Relaxed structures: Nb8AsP7

One point defect at a time was put into Nb8AsP7: P vacancy (site 1 of 4); P vacancy (site 4 of 4); P-on-Nb antisite (site 5 of 5). The perfect cell has 32 atoms. Its lattice was held, and the atoms relaxed.

Nb8AsP7 (P1), relaxed in PBEsol:
32
Lattice="-2.3595 -5.6613 -0.0043 7.078 -5.6611 0.0123 -4.7022 0.0002 9.4272" pbc="T T T"
P 4.719 -10.386 0.008
Nb -0.001 -5.657 0
Nb 4.718 -5.657 0.008
P 2.36 -4.725 0.004
Nb 1.177 -8.495 1.183
P 3.536 -7.563 1.172
Nb -1.182 -2.833 1.179
P 1.177 -1.902 1.168
Nb -2.364 -5.67 2.317
Nb 2.354 -5.67 2.325
P -0.003 -4.734 2.36
P 4.715 -4.734 2.368
Nb 3.516 -8.461 3.522
P 1.172 -7.557 3.535
Nb 1.157 -2.799 3.518
P -1.188 -1.895 3.531
Nb 0.008 -5.682 4.717
As -2.352 -4.718 4.713
As 2.367 -4.718 4.722
Nb -2.352 -0.02 4.713
Nb 1.219 -8.461 5.921
P -1.154 -7.557 5.901
Nb -1.141 -2.8 5.917
P -3.513 -1.895 5.897
Nb -2.339 -5.67 7.109
Nb 2.379 -5.67 7.118
P -4.699 -4.734 7.067
P 0.02 -4.734 7.075
Nb -3.521 -2.833 8.248
Nb -1.161 -8.495 8.252
P -3.519 -7.563 8.265
P 1.2 -7.563 8.273

A neutral P vacancy (site 1 of 4) in Nb8AsP7 (P1), 32-atom cell, relaxed in PBEsol:
31
Lattice="-2.3595 -5.6613 -0.0043 7.078 -5.6611 0.0123 -4.7022 0.0002 9.4272" pbc="T T T"
P 4.722 -10.378 0.011
Nb 1.179 -8.494 1.182
P 3.529 -7.561 1.164
Nb -1.181 -2.829 1.177
P 1.182 -1.904 1.168
Nb -2.37 -5.678 2.33
Nb 2.345 -5.668 2.322
P -0.011 -4.734 2.368
P 4.713 -4.734 2.377
Nb 3.515 -8.464 3.488
Nb 1.162 -2.806 3.52
P -1.205 -1.906 3.547
P 1.194 -7.56 3.561
Nb 0.005 -5.676 4.713
As -2.376 -4.685 4.737
Nb -2.346 -0.046 4.705
As 2.394 -4.745 4.756
Nb 1.226 -8.448 5.922
P -1.143 -7.569 5.896
Nb -1.124 -2.792 5.916
P -4.708 -4.744 7.031
Nb -2.338 -5.681 7.11
Nb 2.367 -5.653 7.144
P 0.021 -4.72 7.061
P -3.548 -7.569 8.239
Nb -1.158 -8.489 8.25
P 1.224 -7.556 8.256
Nb -3.531 -2.836 8.259
Nb -4.703 -5.654 9.424
Nb 0.026 -5.659 9.43
P -2.345 -4.717 9.425

A neutral P vacancy (site 4 of 4) in Nb8AsP7 (P1), 32-atom cell, relaxed in PBEsol:
31
Lattice="-2.3595 -5.6613 -0.0043 7.078 -5.6611 0.0123 -4.7022 0.0002 9.4272" pbc="T T T"
Nb 0.015 -5.658 0
P 2.361 -4.735 0.007
P 3.563 -7.596 1.143
P 1.154 -1.876 1.142
Nb 1.174 -8.494 1.185
Nb -1.174 -2.839 1.192
Nb -2.365 -5.662 2.306
Nb 2.354 -5.674 2.324
P -0.02 -4.732 2.342
P 4.734 -4.736 2.339
Nb 3.507 -8.456 3.523
P 1.162 -7.559 3.528
Nb 1.15 -2.804 3.507
P -1.184 -1.88 3.522
Nb 0.007 -5.68 4.719
As -2.352 -4.715 4.705
As 2.368 -4.72 4.73
Nb -2.351 -0.015 4.712
Nb 1.223 -8.459 5.927
P -1.146 -7.554 5.91
Nb -1.128 -2.801 5.921
P -3.514 -1.883 5.905
Nb -2.335 -5.667 7.108
Nb 2.374 -5.673 7.132
P -4.723 -4.738 7.094
P 0.044 -4.731 7.096
Nb -1.169 -8.49 8.241
Nb -3.516 -2.842 8.246
P -3.512 -7.552 8.278
P 1.19 -7.577 8.307
Nb -0.005 -5.662 9.434

A neutral P-on-Nb antisite (site 5 of 5) in Nb8AsP7 (P1), 32-atom cell, relaxed in PBEsol:
32
Lattice="-2.3595 -5.6613 -0.0043 7.078 -5.6611 0.0123 -4.7022 0.0002 9.4272" pbc="T T T"
Nb -0.001 -5.682 0.005
P 4.72 -4.923 0.034
P 2.318 -4.732 0.031
Nb 1.197 -8.509 1.18
P 3.535 -7.484 1.167
Nb -1.192 -2.869 1.165
P 1.15 -1.934 1.177
Nb -2.371 -5.7 2.309
Nb 2.305 -5.703 2.356
P -0.029 -4.751 2.363
P 4.676 -4.76 2.411
Nb 3.506 -8.488 3.497
P 1.162 -7.598 3.545
Nb 1.151 -2.836 3.517
P -1.18 -1.93 3.516
Nb -0.002 -5.716 4.703
As -2.355 -4.739 4.707
As 2.37 -4.74 4.728
Nb -2.343 -0.06 4.732
Nb 1.228 -8.489 5.941
P -1.154 -7.586 5.919
Nb -1.123 -2.84 5.917
P -3.506 -1.949 5.879
P 0.057 -4.769 7.046
Nb -2.326 -5.69 7.111
Nb 2.428 -5.722 7.087
P -4.678 -4.759 7.066
P -3.51 -7.566 8.242
Nb -1.17 -8.534 8.253
P 1.213 -7.519 8.271
Nb -3.526 -2.853 8.251
P 0.054 -10.42 9.404
